Relaxed structures: Rb2S

In Rb2S, every Rb atom was replaced by Na, Ag, Cs or Tl. Each began in the structure of Rb2S, and the atoms and the lattice relaxed within its symmetry.

Na2S (P63/mmc), unstable to distortion according to a learned potential, relaxed in PBEsol (GPAW):
{"group": "P6_3/mmc", "cell": {"a": 4.632, "c": 6.462}, "sites": [["Na", "2a", 0, 0, 0], ["Na", "2c", "1/3", "2/3", 0.25], ["S", "2d", "1/3", "2/3", 0.75]]}

Ag2S (P63/mmc), unstable to distortion according to a learned potential, relaxed in PBEsol (GPAW):
{"group": "P6_3/mmc", "cell": {"a": 4.48, "c": 5.831}, "sites": [["Ag", "2a", 0, 0, 0], ["Ag", "2c", "1/3", "2/3", 0.25], ["S", "2d", "1/3", "2/3", 0.75]]}

Cs2S (P63/mmc), unstable to distortion according to a learned potential, relaxed in PBEsol (GPAW):
{"group": "P6_3/mmc", "cell": {"a": 5.735, "c": 7.664}, "sites": [["Cs", "2a", 0, 0, 0], ["Cs", "2c", "1/3", "2/3", 0.25], ["S", "2d", "1/3", "2/3", 0.75]]}

Tl2S (P63/mmc), unstable to distortion according to a learned potential, relaxed in PBEsol (GPAW):
{"group": "P6_3/mmc", "cell": {"a": 5.219, "c": 6.541}, "sites": [["S", "2d", "1/3", "2/3", 0.75], ["Tl", "2a", 0, 0, 0], ["Tl", "2c", "1/3", "2/3", 0.25]]}

Cs2S (P63/mmc), held on the lattice of Rb2S, relaxed in PBEsol (GPAW):
{"group": "P6_3/mmc", "cell": {"a": 5.471, "c": 7.343}, "sites": [["Cs", "2a", 0, 0, 0], ["Cs", "2c", "1/3", "2/3", 0.25], ["S", "2d", "1/3", "2/3", 0.75]]}
